Cubic Zr3Sb from first principles

Zr3Sb was modelled from Mo3Sn (Pm-3n) by replacing Sn by Sb, then replacing Mo by Zr.

Method
r2SCAN: meta-GGA DFT (our DFT code), gave the structure
HSE06: hybrid DFT (our DFT code), relaxed for itself
PBEsol: plane-wave DFT (our DFT code), relaxed for itself
PET-OMat-S: machine-learned potential, relaxed for itself

Computing times, on virtual CPUs of a shared Intel Xeon server
Method | k-points | One run
r2SCAN (our DFT code) | 8×8×8 | 3.2 min on 1 CPU
r2SCAN (VASP) | 8×8×8 | not given
PBEsol (our DFT code) | 8×8×8 | 2.4 min on 1 CPU
r2SCAN (our DFT code, second run) | 8×8×8 | 86 s on 1 CPU
mBEEF (VASP) | 8×8×8 | not given
HSE06 (our DFT code) | 7×7×7 | 1.7 min on 8 CPUs
HSE12s (our DFT code) | 7×7×7 | 85 s on 8 CPUs
PET-OMat-S | n/a | under 1 s on 1 CPU
One run is the wall time to compute the 8-atom cell from scratch, at fixed geometry with those k-points, plus any analysis of its bands, orbitals and charges, which differs between methods.

HSE06 tends to make a metal's bands too wide and its moments too large, so a GGA is often nearer to measurement. The density of states is a broadened average over interpolated bands, and can be 20% or more from the value at the Fermi level itself.

Structure
The crystal is cubic (Pm-3n). Its primitive cell in fractional coordinates:
a, b, c = 5.613, 5.613, 5.613 Å; α, β, γ = 90°, 90°, 90°
Zr 0.25 0 0.5
Zr 0.75 0 0.5
Zr 0.5 0.75 0
Zr 0.5 0.25 0
Zr 0 0.5 0.75
Zr 0 0.5 0.25
Sb 0 0 0
Sb 0.5 0.5 0.5

Stability
At 0 K, r2SCAN finds no imaginary vibration at the zone centre.

Properties
Formation energy (eV/atom): r2SCAN gives −0.486, HSE06 gives −0.476, PBEsol gives −0.485, PET-OMat-S gives −0.416
Volume per atom (Å³): r2SCAN gives 22.10, HSE06 gives 21.85, PBEsol gives 21.32, PET-OMat-S gives 22.26
Bulk modulus (GPa): HSE06 gives 111, PET-OMat-S gives 95
Density of states at E_F (states/eV per atom): r2SCAN gives 1.31, HSE06 gives 1.05, PBEsol gives 1.40
Shear modulus (GPa): PET-OMat-S gives 22
Debye temperature from elasticity (K): PET-OMat-S gives 207
Highest phonon at Γ (cm⁻¹): r2SCAN gives 230, HSE06 gives 242, PBEsol gives 221, PET-OMat-S gives 216

It has no band gap in r2SCAN, and the states at the Fermi level are mainly Zr d. It has none in HSE06 or HSE12s either. Local-orbital LDA in the program CP2K disagrees on the Debye temperature from elasticity, giving 269 K.